Relaxed structures: Ag6GeSO8

Shear strain was applied to Ag6GeSO8 between [100] and [001]. The strain is the decrease of the right angle between them, in hundredths of a radian. Only the atoms relaxed in the strained cells.

Ag6GeSO8 (I41/amd), relaxed in SCAN+rVV10 (VASP):
{"group": "I4_1/amd", "origin": 2, "cell": {"a": 6.909, "c": 18.216}, "sites": [["Ag", "8e", 0, 0.25, 0.1057], ["Ag", "16f", 0.2099, 0, 0], ["Ge", "4a", 0, 0.25, 0.875], ["O", "16h", 0, 0.0382, 0.8209], ["O", "16h", 0, 0.075, 0.4218], ["S", "4b", 0, 0.25, 0.375]]}

Ag6GeSO8 (I41/amd), +1.5% shear strain between [100] and [001], relaxed in r2SCAN (VASP):
{"group": "C2/m", "cell": {"a": 19.477, "b": 6.978, "c": 6.978, "beta": 110.13}, "sites": [["Ag", "4g", 0, 0.21, 0], ["Ag", "4h", 0, 0.2105, 0.5], ["Ag", "4i", 0.107, 0, 0.858], ["Ag", "4i", 0.1429, 0.5, 0.3916], ["Ag", "8j", 0.2497, 0.2486, 0.7098], ["Ge", "4i", 0.125, 0, 0.3732], ["O", "4i", 0.0773, 0.5, 0.0008], ["O", "4i", 0.0795, 0.5, 0.6554], ["O", "4i", 0.1782, 0, 0.6358], ["O", "4i", 0.1802, 0, 0.2189], ["O", "8j", 0.0708, 0.2095, 0.3188], ["O", "8j", 0.1716, 0.3262, 0.9222], ["S", "4i", 0.125, 0.5, 0.8751]]}

Ag6GeSO8 (I41/amd), +1.5% shear strain between [100] and [001], relaxed in PBEsol (Quantum ESPRESSO):
{"group": "C2/m", "cell": {"a": 19.367, "b": 6.89, "c": 6.89, "beta": 109.98}, "sites": [["Ag", "4g", 0, 0.2089, 0], ["Ag", "4h", 0, 0.209, 0.5], ["Ag", "4i", 0.104, 0, 0.8545], ["Ag", "4i", 0.146, 0.5, 0.3955], ["Ag", "8j", 0.2497, 0.2488, 0.7086], ["Ge", "4i", 0.125, 0, 0.3732], ["O", "4i", 0.0769, 0.5, 0.0037], ["O", "4i", 0.0789, 0.5, 0.6518], ["O", "4i", 0.1783, 0, 0.64], ["O", "4i", 0.1802, 0, 0.2146], ["O", "8j", 0.0708, 0.2137, 0.3188], ["O", "8j", 0.1721, 0.323, 0.9225], ["S", "4i", 0.125, 0.5, 0.875]]}

Ag6GeSO8 (I41/amd), +3% shear strain between [100] and [001], relaxed in r2SCAN (VASP):
{"group": "C2/m", "cell": {"a": 19.38, "b": 6.978, "c": 6.978, "beta": 109.38}, "sites": [["Ag", "4g", 0, 0.2097, 0], ["Ag", "4h", 0, 0.2107, 0.5], ["Ag", "4i", 0.1072, 0, 0.8592], ["Ag", "4i", 0.143, 0.5, 0.3908], ["Ag", "8j", 0.2494, 0.2473, 0.7095], ["Ge", "4i", 0.1251, 0, 0.3715], ["O", "4i", 0.0763, 0.5, 0.9998], ["O", "4i", 0.0806, 0.5, 0.6564], ["O", "4i", 0.1773, 0, 0.633], ["O", "4i", 0.1813, 0, 0.2179], ["O", "8j", 0.0708, 0.2095, 0.3169], ["O", "8j", 0.1716, 0.3262, 0.9229], ["S", "4i", 0.125, 0.5, 0.8753]]}

Ag6GeSO8 (I41/amd), +3% shear strain between [100] and [001], relaxed in PBEsol (Quantum ESPRESSO):
{"group": "C2/m", "cell": {"a": 19.272, "b": 6.89, "c": 6.891, "beta": 109.22}, "sites": [["Ag", "4g", 0, 0.2088, 0], ["Ag", "4h", 0, 0.2091, 0.5], ["Ag", "4i", 0.1041, 0, 0.8549], ["Ag", "4i", 0.1459, 0.5, 0.395], ["Ag", "8j", 0.2493, 0.2477, 0.7081], ["Ge", "4i", 0.125, 0, 0.3714], ["O", "4i", 0.0759, 0.5, 0.0025], ["O", "4i", 0.08, 0.5, 0.6526], ["O", "4i", 0.1774, 0, 0.6371], ["O", "4i", 0.1812, 0, 0.2136], ["O", "8j", 0.0708, 0.2137, 0.3169], ["O", "8j", 0.1721, 0.323, 0.923], ["S", "4i", 0.125, 0.5, 0.8751]]}

Ag6GeSO8 (I41/amd), +3% shear strain between [100] and [001], relaxed in SCAN+rVV10 (VASP):
{"group": "C2/m", "cell": {"a": 19.293, "b": 6.906, "c": 6.906, "beta": 109.25}, "sites": [["Ag", "4g", 0, 0.2889, 0], ["Ag", "4h", 0, 0.2914, 0.5], ["Ag", "4i", 0.1058, 0.5, 0.36], ["Ag", "4i", 0.1447, 0, 0.8907], ["Ag", "8j", 0.2485, 0.2526, 0.2087], ["Ge", "4i", 0.1254, 0.5, 0.8733], ["O", "4i", 0.0755, 0, 0.4983], ["O", "4i", 0.0811, 0, 0.1536], ["O", "4i", 0.1767, 0.5, 0.1373], ["O", "4i", 0.182, 0.5, 0.7185], ["O", "8j", 0.0712, 0.2883, 0.817], ["O", "8j", 0.1717, 0.1751, 0.4236], ["S", "4i", 0.125, 0, 0.3745]]}

Ag6GeSO8 (I41/amd), +4.5% shear strain between [100] and [001], relaxed in r2SCAN (VASP):
{"group": "C2/m", "cell": {"a": 19.284, "b": 6.978, "c": 6.979, "beta": 108.62}, "sites": [["Ag", "4g", 0, 0.2094, 0], ["Ag", "4h", 0, 0.211, 0.5], ["Ag", "4i", 0.1074, 0, 0.8603], ["Ag", "4i", 0.1427, 0.5, 0.3888], ["Ag", "8j", 0.249, 0.2459, 0.7089], ["Ge", "4i", 0.1251, 0, 0.3698], ["O", "4i", 0.0753, 0.5, 0.9987], ["O", "4i", 0.0817, 0.5, 0.6573], ["O", "4i", 0.1763, 0, 0.6303], ["O", "4i", 0.1824, 0, 0.2173], ["O", "8j", 0.0708, 0.2094, 0.3149], ["O", "8j", 0.1716, 0.3262, 0.9235], ["S", "4i", 0.1251, 0.5, 0.8754]]}

Ag6GeSO8 (I41/amd), +4.5% shear strain between [100] and [001], relaxed in PBEsol (Quantum ESPRESSO):
{"group": "C2/m", "cell": {"a": 19.176, "b": 6.89, "c": 6.891, "beta": 108.46}, "sites": [["Ag", "4g", 0, 0.2087, 0], ["Ag", "4h", 0, 0.2091, 0.5], ["Ag", "4i", 0.1042, 0, 0.8555], ["Ag", "4i", 0.1459, 0.5, 0.3945], ["Ag", "8j", 0.249, 0.2465, 0.7077], ["Ge", "4i", 0.1251, 0, 0.3696], ["O", "4i", 0.0749, 0.5, 0.0016], ["O", "4i", 0.0809, 0.5, 0.6536], ["O", "4i", 0.1765, 0, 0.6343], ["O", "4i", 0.1823, 0, 0.2127], ["O", "8j", 0.0708, 0.2137, 0.315], ["O", "8j", 0.1721, 0.323, 0.9235], ["S", "4i", 0.125, 0.5, 0.8752]]}

Ag6GeSO8 (I41/amd), +4.5% shear strain between [100] and [001], relaxed in SCAN+rVV10 (VASP):
{"group": "C2/m", "cell": {"a": 19.198, "b": 6.906, "c": 6.907, "beta": 108.49}, "sites": [["Ag", "4g", 0, 0.2888, 0], ["Ag", "4h", 0, 0.2917, 0.5], ["Ag", "4i", 0.106, 0.5, 0.3612], ["Ag", "4i", 0.1446, 0, 0.8906], ["Ag", "8j", 0.2486, 0.254, 0.2089], ["Ge", "4i", 0.1256, 0.5, 0.8718], ["O", "4i", 0.0746, 0, 0.497], ["O", "4i", 0.0821, 0, 0.1543], ["O", "4i", 0.1761, 0.5, 0.1346], ["O", "4i", 0.1829, 0.5, 0.717], ["O", "8j", 0.0713, 0.2885, 0.8152], ["O", "8j", 0.1717, 0.1751, 0.4237], ["S", "4i", 0.125, 0, 0.3743]]}
